Crystal record: Sc2Rh4TlAl (P4/mmm)

This crystal was derived from Sc2Rh4InAl (P4/mmm) by replacing In by Tl.

Method
Structure relaxed by r2SCAN in our DFT code. Relaxed separately: the hybrid HSE06 (our DFT code), PBEsol (our DFT code) and the machine-learned potential MACE-MPA-0.

Computing times, on virtual CPUs of a shared AMD EPYC server
Method | k-points | One run
r2SCAN (our DFT code) | 8×8×6 | 60 s on 1 CPU
r2SCAN (VASP) | 8×8×6 | not given
PBEsol (our DFT code) | 8×8×6 | 50 s on 1 CPU
rSCAN (VASP) | 8×8×6 | not given
HSEsol (our DFT code) | 7×7×5 | 1.7 min on 4 CPUs
HSE06 (our DFT code) | 7×7×5 | 86 s on 4 CPUs
MACE-MPA-0 | n/a | under 1 s on 1 CPU
PBEsol+DMFT (w2dynamics) | 10×10×6 | not given
One run is the wall time to compute the 8-atom cell from scratch, at fixed geometry with those k-points, plus any analysis of its bands, orbitals and charges, which differs between methods. DMFT's k-points and times are for primitive cells, which can have fewer atoms, and one run covers its bands and all the iterations of its loop.

HSE06 tends to make a metal's bands too wide and its moments too large, so a GGA is often nearer to measurement. The density of states is a broadened average over interpolated bands, and can be 20% or more from the value at the Fermi level itself.

Structure
data_Sc2Rh4TlAl
_symmetry_space_group_name_H-M 'P4/mmm'
_symmetry_Int_Tables_number 123
_cell_length_a 4.438
_cell_length_b 4.438
_cell_length_c 6.413
_cell_angle_alpha 90
_cell_angle_beta 90
_cell_angle_gamma 90
loop_
_atom_site_label
_atom_site_fract_x
_atom_site_fract_y
_atom_site_fract_z
Al1 0.5 0.5 0
Sc1 0 0 0
Sc2 0.5 0.5 0.5
Rh1 0 0.5 0.2338
Tl1 0 0 0.5

Properties
Property | r2SCAN | HSE06 | PBEsol | MACE-MPA-0
Formation energy (eV/atom) | −0.905 | −1.091 | −0.837 | −0.832
Volume per atom (Å³) | 15.78 | 15.68 | 15.51 | 16.14
Bulk modulus (GPa) | 169 | n/a | 173 | 156
Density of states at E_F (states/eV per atom) | 0.21 | 0.13 | 0.22 | n/a
Shear modulus (GPa) | 80 | n/a | 79 | 62
Debye temperature from elasticity (K) | 381 | n/a | 378 | 339
Highest phonon at Γ (cm⁻¹) | n/a | 335 | 327 | 287

It has no band gap in r2SCAN, and the states at the Fermi level are mainly Rh d and Sc d. It has none in HSEsol or HSE06 either. Dynamical mean-field theory (PBEsol+DMFT in w2dynamics; U = 4.5 eV and J = 0.67 eV on Rh d) describes the paramagnet at 600 K. Such results depend on U and J. The paramagnet is a Fermi liquid. It has a mass enhancement of 1.1 and no large unscreened d moment.

Stability
At 0 K, PBEsol finds no imaginary vibration at the zone centre.